Relaxed structures: FeCoMnNi

Films of FeCoMnNi with (110) faces were cut to different thicknesses. Each has the bulk's composition, and bare surfaces. The in-plane lattice was held at the bulk's, and all atoms relaxed.

The (110) surface of FeCoMnNi (P4mm), 4.1 Å film, spin-polarized, relaxed in PBE:
8
Lattice="5.7042 0 0 0 4.084 0 0 0 15.0409" pbc="T T F"
Mn 2.866 2.042 6.428
Fe 5.659 2.042 6.496
Ni 1.387 0 6.641
Co 4.349 0 6.63
Ni 1.387 2.042 8.399
Co 4.349 2.042 8.411
Fe 5.659 0 8.545
Mn 2.866 0 8.613

The (110) surface of FeCoMnNi (P4mm), 6.1 Å film, spin-polarized, relaxed in PBE:
12
Lattice="5.7042 0 0 0 4.084 0 0 0 17.0818" pbc="T T F"
Mn 2.851 2.042 6.424
Fe 5.662 2.042 6.516
Ni 1.383 0 6.618
Co 4.354 0 6.612
Mn 2.869 0 8.541
Fe 5.675 0 8.541
Ni 1.418 2.042 8.541
Co 4.319 2.042 8.541
Ni 1.383 0 10.464
Co 4.354 0 10.47
Fe 5.662 2.042 10.566
Mn 2.851 2.042 10.658

The (110) surface of FeCoMnNi (P4mm), 8.2 Å film, spin-polarized, relaxed in PBE:
16
Lattice="5.7042 0 0 0 4.084 0 0 0 19.1227" pbc="T T F"
Mn 2.864 2.042 6.406
Fe 5.665 2.042 6.499
Ni 1.375 0 6.63
Co 4.368 0 6.632
Mn 2.856 0 8.534
Ni 1.404 2.042 8.514
Co 4.318 2.042 8.528
Fe 5.671 0 8.554
Ni 1.404 0 10.609
Co 4.318 0 10.595
Mn 2.856 2.042 10.588
Fe 5.671 2.042 10.569
Ni 1.375 2.042 12.492
Co 4.368 2.042 12.491
Fe 5.665 0 12.623
Mn 2.864 0 12.717
